Relaxed structures: CaIr2Al9

The amount of Cu in CaIr2Al9 was varied, by putting it in place of one Ir atom in cells of 36 and 24 atoms. In each cell the atoms and the lattice relaxed.

CaIr2Al9 (P6/mmm), relaxed in PBEsol:
{"group": "P6/mmm", "cell": {"a": 8.139, "c": 3.876}, "sites": [["Al", "3f", 0, 0.5, 0], ["Al", "6m", 0.2074, 0.4149, 0.5], ["Ca", "1a", 0, 0, 0], ["Ir", "2c", "1/3", "2/3", 0]]}

CaIr2Al9 (P6/mmm), relaxed in r2SCAN+D3(BJ)-ATM:
{"group": "P6/mmm", "cell": {"a": 8.103, "c": 3.907}, "sites": [["Al", "3f", 0, 0.5, 0], ["Al", "6m", 0.2085, 0.417, 0.5], ["Ca", "1a", 0, 0, 0], ["Ir", "2c", "1/3", "2/3", 0]]}

Cu substituting for Ir in CaIr2Al9 (P6/mmm), 16.7% Cu, relaxed in r2SCAN:
{"group": "R32", "cell": {"a": 13.998, "c": 11.83}, "sites": [["Al", "9d", 0, 0.1634, 0], ["Al", "9e", 0, 0.4567, 0.5], ["Al", "9e", 0, 0.8749, 0.5], ["Al", "18f", 0, 0.8754, 0.1676], ["Al", "18f", 0.0013, 0.4584, 0.8333], ["Al", "18f", 0.0015, 0.1678, 0.6643], ["Ca", "9d", 0, 0.6691, 0], ["Cu", "3a", 0, 0, 0], ["Ir", "6c", 0, 0, 0.3317], ["Ir", "9d", 0, 0.3322, 0]]}

Cu substituting for Ir in CaIr2Al9 (P6/mmm), 16.7% Cu, relaxed in PBEsol:
{"group": "R32", "cell": {"a": 14.018, "c": 11.695}, "sites": [["Al", "9d", 0, 0.4583, 0], ["Al", "9d", 0, 0.8735, 0], ["Al", "9e", 0, 0.1631, 0.5], ["Al", "18f", 0.0002, 0.8739, 0.6681], ["Al", "18f", 0.0014, 0.4599, 0.3336], ["Al", "18f", 0.0016, 0.1679, 0.1642], ["Ca", "9e", 0, 0.6686, 0.5], ["Cu", "3b", 0, 0, 0.5], ["Ir", "6c", 0, 0, 0.1681], ["Ir", "9e", 0, 0.3319, 0.5]]}

Cu substituting for Ir in CaIr2Al9 (P6/mmm), 16.7% Cu, relaxed in r2SCAN+D3(BJ)-ATM:
{"group": "R32", "cell": {"a": 13.958, "c": 11.766}, "sites": [["Al", "9d", 0, 0.4575, 0], ["Al", "9d", 0, 0.8741, 0], ["Al", "9e", 0, 0.1633, 0.5], ["Al", "18f", 0, 0.875, 0.6676], ["Al", "18f", 0.0015, 0.4592, 0.3334], ["Al", "18f", 0.0017, 0.1679, 0.1641], ["Ca", "9e", 0, 0.6691, 0.5], ["Cu", "3b", 0, 0, 0.5], ["Ir", "6c", 0, 0, 0.1681], ["Ir", "9e", 0, 0.3321, 0.5]]}

Cu substituting for Ir in CaIr2Al9 (P6/mmm), 25% Cu, relaxed in r2SCAN:
{"group": "P-6m2", "cell": {"a": 8.066, "c": 7.882}, "sites": [["Al", "3j", 0.1639, 0.3279, 0], ["Al", "3k", 0.1668, 0.3336, 0.5], ["Al", "6n", 0.0847, 0.5423, 0.2471], ["Al", "6n", 0.2501, 0.125, 0.2497], ["Ca", "1e", "2/3", "1/3", 0], ["Ca", "1f", "2/3", "1/3", 0.5], ["Cu", "1a", 0, 0, 0], ["Ir", "1b", 0, 0, 0.5], ["Ir", "1c", "1/3", "2/3", 0], ["Ir", "1d", "1/3", "2/3", 0.5]]}

Cu substituting for Ir in CaIr2Al9 (P6/mmm), 25% Cu, relaxed in PBEsol:
{"group": "P-6m2", "cell": {"a": 8.081, "c": 7.789}, "sites": [["Al", "3j", 0.1638, 0.3276, 0], ["Al", "3k", 0.1668, 0.3335, 0.5], ["Al", "6n", 0.0821, 0.541, 0.2472], ["Al", "6n", 0.2531, 0.1266, 0.2499], ["Ca", "1e", "2/3", "1/3", 0], ["Ca", "1f", "2/3", "1/3", 0.5], ["Cu", "1a", 0, 0, 0], ["Ir", "1b", 0, 0, 0.5], ["Ir", "1c", "1/3", "2/3", 0], ["Ir", "1d", "1/3", "2/3", 0.5]]}

Cu substituting for Ir in CaIr2Al9 (P6/mmm), 25% Cu, relaxed in r2SCAN+D3(BJ)-ATM:
{"group": "P-6m2", "cell": {"a": 8.043, "c": 7.841}, "sites": [["Al", "3j", 0.1639, 0.3277, 0], ["Al", "3k", 0.1668, 0.3336, 0.5], ["Al", "6n", 0.0835, 0.5417, 0.2471], ["Al", "6n", 0.2511, 0.1256, 0.2495], ["Ca", "1e", "2/3", "1/3", 0], ["Ca", "1f", "2/3", "1/3", 0.5], ["Cu", "1a", 0, 0, 0], ["Ir", "1b", 0, 0, 0.5], ["Ir", "1c", "1/3", "2/3", 0], ["Ir", "1d", "1/3", "2/3", 0.5]]}
